Crystal record: Cs2TeBrCl5 (I4mm)

This crystal was modelled from Rb2TeCl6 (Fm-3m) by replacing Rb by Cs, then replacing 16.7% of the Cl by Br in an ordered pattern.

Method
We optimised the atoms and lattice with plane-wave PBEsol in VASP, keeping the symmetry. We then ran r2SCAN (GPAW) on the result.

Computing times, on virtual CPUs of a shared server
Method | k-points | One run
PBEsol (VASP) | 5×5×5 | not given
r2SCAN (GPAW) | 5×5×5 | 7.7 min on 2 CPUs
One run is the wall time to compute the 9-atom cell from scratch, at fixed geometry with those k-points, plus any analysis of its bands, orbitals and charges, which differs between methods.

Spin-orbit coupling is left out of the properties listed below, though the crystal holds Te. The formation energy's elemental references include the Br2 molecule.

Structure
Tetragonal, I4mm (No. 107), with a = 7.464 Å, c = 10.437 Å
Br 2a (0, 0, 0.7425)
Cl 8c (0.241, 0.241, 0.0018), 2a (0, 0, 0.2452)
Cs 4b (0, 1/2, 0.2519)
Te 2a (0, 0, 0.0014)

Te has 1 Br at 2.70 and 5 Cl at 2.55 Å.

Properties
Property | PBEsol | r2SCAN
Band gap (eV) | 2.37 | 2.62
Formation energy (eV/atom) | −1.364 | n/a
Volume per atom (Å³) | 32.30 | n/a
Mean static permittivity | 7.8 | n/a
Bulk modulus (GPa) | 11 | n/a
Harmonic-mean electron mass (m_e) | 0.571 | 0.591
Harmonic-mean hole mass (m_e) | 1.85 | 1.75
Long-wavelength refractive index | 1.88 | n/a
Shear modulus (GPa) | 6 | n/a
Debye temperature from elasticity (K) | 135 | n/a

In PBEsol the gap is indirect; the valence edge is mainly Cl p and Br p; the conduction edge is mainly Te p and Cl p.

Stability
At 0 K, PBEsol finds no imaginary vibration at the zone centre.